Computed properties of Ir2NiCuAl4 (Cmmm)

The starting structure is that of NiAl (Pm-3m), with 1/2 of the Ni replaced by Ir and 1/4 of the Ni replaced by Cu in one ordered arrangement.

Method
Structure relaxed by PBEsol in the program GPAW. Relaxed separately: the machine-learned potential PET-OMat-S and PBE (VASP).

Computing times, on virtual CPUs of a shared server
Method | k-points | One run
PBEsol (GPAW) | 7×7×12 | 2 min on 8 CPUs
PBE (VASP) | 7×7×12 | not given
TPSS (Quantum ESPRESSO) | 7×7×12 | not given
PET-OMat-S | n/a | under 1 s on 1 CPU
One run is the wall time to compute the 8-atom cell from scratch, at fixed geometry with those k-points, plus any analysis of its bands, orbitals and charges, which differs between methods.

The properties listed below are for a state with no moment on Ni. The density of states is a broadened average over interpolated bands, and can be 20% or more from the value at the Fermi level itself.

Properties
Formation energy (eV/atom): PBEsol gives −0.674, PET-OMat-S gives −0.684, PBE gives −0.688
Volume per atom (Å³): PBEsol gives 12.90, PET-OMat-S gives 13.22, PBE gives 13.23
Bulk modulus (GPa): PET-OMat-S gives 173
Density of states at E_F (states/eV per atom): PBEsol gives 0.31, PBE gives 0.32
Highest phonon at Γ (cm⁻¹): PET-OMat-S gives 385

It has no band gap in PBEsol.

Stability
At 0 K, local-orbital LDA in the program SIESTA finds no imaginary vibration at the zone centre.

Structure
data_Ir2NiCuAl4
_symmetry_space_group_name_H-M 'Cmmm'
_symmetry_Int_Tables_number 65
_cell_length_a 5.917
_cell_length_b 11.802
_cell_length_c 2.956
_cell_angle_alpha 90
_cell_angle_beta 90
_cell_angle_gamma 90
loop_
_atom_site_label
_atom_site_fract_x
_atom_site_fract_y
_atom_site_fract_z
Al1 0.2571 0.1205 0.5
Ni1 0 0.5 0
Cu1 0 0 0
Ir1 0 0.2472 0